BaYAgS3 (Cmcm)

This crystal was modelled from BaYAgTe3 (Cmcm) by replacing Te by S.

How was it computed?
We optimised the atoms and lattice with plane-wave r2SCAN in VASP, keeping the symmetry. We then ran the hybrid HSE06 (VASP) on the result. For comparison we relaxed it with PBEsol (VASP).

Computing times, on virtual CPUs of a shared Intel Xeon server
Method | k-points | One run
r2SCAN (VASP) | 7×7×3 | 4.2 min on 16 CPUs
PBEsol (VASP) | 7×7×3 | 3.3 min on 4 CPUs
SCAN+rVV10 (VASP) | 7×7×3 | 6.5 min on 8 CPUs
HSE06 (VASP) | 4×4×2 | 36 min on 16 CPUs
One run is the wall time to compute the 12-atom cell from scratch, at fixed geometry with those k-points, plus any analysis of its bands, orbitals and charges, which differs between methods.

The formation energy's elemental references include the S8 molecule. The thermal expansion is from quasi-harmonic theory to first order, for the perfect crystal. Against 74 measured crystals, r2SCAN's mean coefficient was typically 10% off, and one time in ten 30% or more. PBEsol's was no worse, at 9% and 21%. The phonons were computed in supercells, with k-meshes of their own. The learned potential's expansion is only a rough guide: typically 10% off PBEsol's, and at times a third or more.

Where are the atoms?
The crystal is orthorhombic (Cmcm). Its primitive cell in POSCAR format:
BaYAgS3
1.0
2.0635 -6.8606 0
2.0635 6.8606 0
0 0 10.3453
Y Ag S Ba
2 2 6 2
Direct
0 0 0
0 0 0.5
0.532 0.468 0.25
0.468 0.532 0.75
0.9241 0.0759 0.25
0.0759 0.9241 0.75
0.6335 0.3665 0.0501
0.3665 0.6335 0.9499
0.3665 0.6335 0.5501
0.6335 0.3665 0.4499
0.2538 0.7462 0.25
0.7462 0.2538 0.75

What does the calculation predict?
Property | Method and value
Band gap (eV) | r2SCAN gives 1.99, HSE06 gives 2.56, PBEsol gives 1.48
Formation energy (eV/atom) | r2SCAN gives −1.920, PBEsol gives −1.712
Volume per atom (Å³) | r2SCAN gives 24.41, PBEsol gives 23.29
Mean linear thermal expansion coefficient at 300 K (10⁻⁶/K) | r2SCAN gives 15.8, PBEsol gives 15.9

In r2SCAN the gap is indirect; the valence edge is mainly S p.

What is known of its stability?
At 0 K, r2SCAN finds no imaginary vibration at the zone centre.